Crystal record: RuWN2 (P4/mmm)

This crystal was derived from TiNbN2 (P4/mmm; itself made from TiN by substitution) by replacing Nb by W, then replacing Ti by Zr, then replacing Zr by Ru.

We optimised the atoms and lattice with plane-wave PBE in VASP, keeping the symmetry. For comparison we relaxed it with the machine-learned potential MACE-MPA-0.

Computing times, on virtual CPUs of a shared server
Method | k-points | One run
PBE (VASP) | 11×11×8 | 41 s on 1 CPU
r2SCAN+rVV10 (VASP) | 11×11×8 | 2.7 min on 1 CPU
MACE-MPA-0 | n/a | under 1 s on 1 CPU
One run is the wall time to compute the 4-atom cell from scratch, at fixed geometry with those k-points, plus any analysis of its bands, orbitals and charges, which differs between methods.

A machine-learned potential finds that this structure, once disturbed, distorts and gains at least 333 meV per atom. The density of states is a broadened average over interpolated bands, and can be 20% or more from the value at the Fermi level itself. The Fermi velocity is from interpolated bands, which at times puts it 10 to 20% too low.

data_RuWN2
_symmetry_space_group_name_H-M 'P4/mmm'
_symmetry_Int_Tables_number 123
_cell_length_a 3.09
_cell_length_b 3.09
_cell_length_c 4.267
_cell_angle_alpha 90
_cell_angle_beta 90
_cell_angle_gamma 90
loop_
_atom_site_label
_atom_site_fract_x
_atom_site_fract_y
_atom_site_fract_z
N1 0 0 0.5
N2 0.5 0.5 0
Ru1 0.5 0.5 0.5
W1 0 0 0

Formation energy (eV/atom): PBE gives 0.494, MACE-MPA-0 gives 0.342
Volume per atom (Å³): PBE gives 10.19, MACE-MPA-0 gives 10.04
Density of states at E_F (states/eV per atom): PBE gives 0.77
Highest phonon at Γ (cm⁻¹): PBE gives 360, MACE-MPA-0 gives 258
Mean Fermi velocity (10⁵ m/s): PBE gives 3.8

It has no band gap in PBE, and the states at the Fermi level are mainly Ru d and W d.

At 0 K, PBE finds it unstable, with imaginary vibration at the zone centre (down to 275i cm⁻¹). In PBE it is unstable against its elements.